Relaxed structures: Ti5Ta5W2

In Ti5Ta5W2, one Ta atom in 15 (site 1 of 3) was replaced by Sc or Nb. All runs used one cell of 36 atoms, in which the atoms and the lattice relaxed.

Ti5Ta5W2 (C2/m), relaxed in vdW-DF3-opt2 (Quantum ESPRESSO):
{"group": "C2/m", "cell": {"a": 13.688, "b": 4.554, "c": 7.923, "beta": 124.83}, "sites": [["Ta", "2d", 0, 0.5, 0.5], ["Ta", "4i", 0.0891, 0, 0.4261], ["Ta", "4i", 0.1584, 0.5, 0.3147], ["Ti", "2a", 0, 0, 0], ["Ti", "4i", 0.1698, 0, 0.8471], ["Ti", "4i", 0.2467, 0.5, 0.7386], ["W", "4i", 0.0862, 0.5, 0.9167]]}

Ti5Ta5W2 (C2/m), relaxed in r2SCAN+D3(BJ) (our DFT code):
{"group": "C2/m", "cell": {"a": 13.696, "b": 4.555, "c": 7.914, "beta": 124.86}, "sites": [["Ta", "2d", 0, 0.5, 0.5], ["Ta", "4i", 0.0891, 0, 0.4265], ["Ta", "4i", 0.1574, 0.5, 0.3132], ["Ti", "2a", 0, 0, 0], ["Ti", "4i", 0.1705, 0, 0.847], ["Ti", "4i", 0.2471, 0.5, 0.7371], ["W", "4i", 0.0858, 0.5, 0.916]]}

Ti5Ta5W2 (C2/m), relaxed in HSE06 (our DFT code):
{"group": "C2/m", "cell": {"a": 13.753, "b": 4.578, "c": 7.942, "beta": 124.39}, "sites": [["Ta", "2d", 0, 0.5, 0.5], ["Ta", "4i", 0.0909, 0, 0.4298], ["Ta", "4i", 0.1556, 0.5, 0.3078], ["Ti", "2a", 0, 0, 0], ["Ti", "4i", 0.1722, 0, 0.8488], ["Ti", "4i", 0.2469, 0.5, 0.7306], ["W", "4i", 0.0864, 0.5, 0.9159]]}

Sc substituting for Ta (site 1 of 3) in Ti5Ta5W2 (C2/m), 1 in 15, relaxed in r2SCAN (our DFT code):
{"group": "C2/m", "cell": {"a": 13.797, "b": 13.792, "c": 7.965, "beta": 124.83}, "sites": [["Sc", "2d", 0, 0.5, 0.5], ["Ta", "4h", 0, 0.1661, 0.5], ["Ta", "4i", 0.0881, 0, 0.4254], ["Ta", "4i", 0.1544, 0.5, 0.3132], ["Ta", "8j", 0.0917, 0.3281, 0.4268], ["Ta", "8j", 0.1573, 0.1666, 0.3126], ["Ti", "2a", 0, 0, 0], ["Ti", "4g", 0, 0.3337, 0], ["Ti", "4i", 0.1705, 0, 0.8501], ["Ti", "4i", 0.2468, 0, 0.2641], ["Ti", "8j", 0.1712, 0.3329, 0.8472], ["Ti", "8j", 0.2485, 0.1655, 0.7392], ["W", "4i", 0.0901, 0.5, 0.9329], ["W", "8j", 0.0851, 0.1669, 0.9145]]}

Sc substituting for Ta (site 1 of 3) in Ti5Ta5W2 (C2/m), 1 in 15, relaxed in PBEsol (our DFT code):
{"group": "C2/m", "cell": {"a": 13.678, "b": 13.669, "c": 7.902, "beta": 124.89}, "sites": [["Sc", "2d", 0, 0.5, 0.5], ["Ta", "4h", 0, 0.1663, 0.5], ["Ta", "4i", 0.0881, 0, 0.4246], ["Ta", "4i", 0.1562, 0.5, 0.3159], ["Ta", "8j", 0.0907, 0.3285, 0.4251], ["Ta", "8j", 0.1588, 0.1666, 0.3153], ["Ti", "2a", 0, 0, 0], ["Ti", "4g", 0, 0.3337, 0], ["Ti", "4i", 0.1702, 0, 0.8492], ["Ti", "4i", 0.2453, 0, 0.2591], ["Ti", "8j", 0.1703, 0.333, 0.8464], ["Ti", "8j", 0.2486, 0.1659, 0.7424], ["W", "4i", 0.0895, 0.5, 0.9315], ["W", "8j", 0.0858, 0.1669, 0.9157]]}

Sc substituting for Ta (site 1 of 3) in Ti5Ta5W2 (C2/m), 1 in 15, relaxed in r2SCAN+D3(BJ) (our DFT code):
{"group": "C2/m", "cell": {"a": 13.718, "b": 13.715, "c": 7.921, "beta": 124.84}, "sites": [["Sc", "2d", 0, 0.5, 0.5], ["Ta", "4h", 0, 0.166, 0.5], ["Ta", "4i", 0.0884, 0, 0.4254], ["Ta", "4i", 0.155, 0.5, 0.3141], ["Ta", "8j", 0.0911, 0.3284, 0.4262], ["Ta", "8j", 0.158, 0.1665, 0.3135], ["Ti", "2a", 0, 0, 0], ["Ti", "4g", 0, 0.3336, 0], ["Ti", "4i", 0.1705, 0, 0.8497], ["Ti", "4i", 0.2468, 0, 0.262], ["Ti", "8j", 0.1707, 0.3329, 0.8469], ["Ti", "8j", 0.2486, 0.1654, 0.7399], ["W", "4i", 0.09, 0.5, 0.932], ["W", "8j", 0.0853, 0.1668, 0.9149]]}

Sc substituting for Ta (site 1 of 3) in Ti5Ta5W2 (C2/m), 1 in 15, relaxed in HSE06 (our DFT code):
{"group": "C2/m", "cell": {"a": 13.789, "b": 13.81, "c": 7.952, "beta": 124.57}, "sites": [["Sc", "2d", 0, 0.5, 0.5], ["Ta", "4h", 0, 0.1657, 0.5], ["Ta", "4i", 0.0889, 0, 0.4278], ["Ta", "4i", 0.1516, 0.5, 0.3092], ["Ta", "8j", 0.0935, 0.3271, 0.4288], ["Ta", "8j", 0.1562, 0.1664, 0.3085], ["Ti", "2a", 0, 0, 0], ["Ti", "4g", 0, 0.3336, 0], ["Ti", "4i", 0.1721, 0, 0.8533], ["Ti", "4i", 0.2474, 0, 0.2692], ["Ti", "8j", 0.1734, 0.3327, 0.8489], ["Ti", "8j", 0.2493, 0.1646, 0.7363], ["W", "4i", 0.0911, 0.5, 0.9341], ["W", "8j", 0.0858, 0.1667, 0.914]]}

Nb substituting for Ta (site 1 of 3) in Ti5Ta5W2 (C2/m), 1 in 15, relaxed in r2SCAN (our DFT code):
{"group": "C2/m", "cell": {"a": 13.764, "b": 13.733, "c": 7.963, "beta": 124.84}, "sites": [["Nb", "2d", 0, 0.5, 0.5], ["Ta", "4h", 0, 0.1671, 0.5], ["Ta", "4i", 0.0889, 0, 0.427], ["Ta", "4i", 0.1577, 0.5, 0.3113], ["Ta", "8j", 0.0885, 0.3343, 0.4268], ["Ta", "8j", 0.157, 0.1666, 0.3124], ["Ti", "2a", 0, 0, 0], ["Ti", "4g", 0, 0.3333, 0], ["Ti", "4i", 0.1709, 0, 0.8477], ["Ti", "4i", 0.245, 0.5, 0.735], ["Ti", "8j", 0.1718, 0.3324, 0.8493], ["Ti", "8j", 0.2466, 0.1667, 0.7345], ["W", "4i", 0.0851, 0.5, 0.9152], ["W", "8j", 0.0853, 0.1665, 0.9159]]}

Nb substituting for Ta (site 1 of 3) in Ti5Ta5W2 (C2/m), 1 in 15, relaxed in PBEsol (our DFT code):
{"group": "C2/m", "cell": {"a": 13.638, "b": 13.618, "c": 7.902, "beta": 124.87}, "sites": [["Nb", "2d", 0, 0.5, 0.5], ["Ta", "4h", 0, 0.167, 0.5], ["Ta", "4i", 0.0883, 0, 0.4255], ["Ta", "4i", 0.1591, 0.5, 0.314], ["Ta", "8j", 0.088, 0.3342, 0.4255], ["Ta", "8j", 0.1585, 0.1667, 0.3152], ["Ti", "2a", 0, 0, 0], ["Ti", "4g", 0, 0.3332, 0], ["Ti", "4i", 0.1701, 0, 0.8475], ["Ti", "4i", 0.2451, 0.5, 0.7379], ["Ti", "8j", 0.171, 0.3325, 0.8489], ["Ti", "8j", 0.2467, 0.1666, 0.738], ["W", "4i", 0.0854, 0.5, 0.9159], ["W", "8j", 0.0854, 0.1665, 0.9164]]}

Nb substituting for Ta (site 1 of 3) in Ti5Ta5W2 (C2/m), 1 in 15, relaxed in vdW-DF3-opt2 (Quantum ESPRESSO):
{"group": "C2/m", "cell": {"a": 13.682, "b": 13.654, "c": 7.93, "beta": 124.84}, "sites": [["Nb", "2d", 0, 0.5, 0.5], ["Ta", "4h", 0, 0.167, 0.5], ["Ta", "4i", 0.0887, 0, 0.426], ["Ta", "4i", 0.1592, 0.5, 0.3139], ["Ta", "8j", 0.0884, 0.3342, 0.426], ["Ta", "8j", 0.1586, 0.1667, 0.315], ["Ti", "2a", 0, 0, 0], ["Ti", "4g", 0, 0.3332, 0], ["Ti", "4i", 0.1699, 0, 0.8474], ["Ti", "4i", 0.245, 0.5, 0.7377], ["Ti", "8j", 0.1707, 0.3326, 0.8489], ["Ti", "8j", 0.2466, 0.1667, 0.7377], ["W", "4i", 0.0859, 0.5, 0.9164], ["W", "8j", 0.0859, 0.1665, 0.9167]]}

Nb substituting for Ta (site 1 of 3) in Ti5Ta5W2 (C2/m), 1 in 15, relaxed in r2SCAN+D3(BJ) (our DFT code):
{"group": "C2/m", "cell": {"a": 13.688, "b": 13.657, "c": 7.92, "beta": 124.86}, "sites": [["Nb", "2d", 0, 0.5, 0.5], ["Ta", "4h", 0, 0.1671, 0.5], ["Ta", "4i", 0.0887, 0, 0.4265], ["Ta", "4i", 0.1583, 0.5, 0.3123], ["Ta", "8j", 0.0884, 0.3343, 0.4264], ["Ta", "8j", 0.1576, 0.1666, 0.3134], ["Ti", "2a", 0, 0, 0], ["Ti", "4g", 0, 0.3333, 0], ["Ti", "4i", 0.1706, 0, 0.8475], ["Ti", "4i", 0.2453, 0.5, 0.7362], ["Ti", "8j", 0.1716, 0.3324, 0.8491], ["Ti", "8j", 0.2469, 0.1667, 0.7359], ["W", "4i", 0.0853, 0.5, 0.9153], ["W", "8j", 0.0855, 0.1665, 0.916]]}

Nb substituting for Ta (site 1 of 3) in Ti5Ta5W2 (C2/m), 1 in 15, relaxed in HSE06 (our DFT code):
{"group": "C2/m", "cell": {"a": 13.745, "b": 13.714, "c": 7.951, "beta": 124.38}, "sites": [["Nb", "2d", 0, 0.5, 0.5], ["Ta", "4h", 0, 0.1675, 0.5], ["Ta", "4i", 0.0904, 0, 0.4301], ["Ta", "4i", 0.1569, 0.5, 0.3068], ["Ta", "8j", 0.09, 0.3349, 0.4299], ["Ta", "8j", 0.1557, 0.1664, 0.3077], ["Ti", "2a", 0, 0, 0], ["Ti", "4g", 0, 0.3333, 0], ["Ti", "4i", 0.1725, 0, 0.8492], ["Ti", "4i", 0.2447, 0.5, 0.7307], ["Ti", "8j", 0.1735, 0.3324, 0.8514], ["Ti", "8j", 0.2467, 0.167, 0.7289], ["W", "4i", 0.0856, 0.5, 0.9139], ["W", "8j", 0.0861, 0.1665, 0.9161]]}
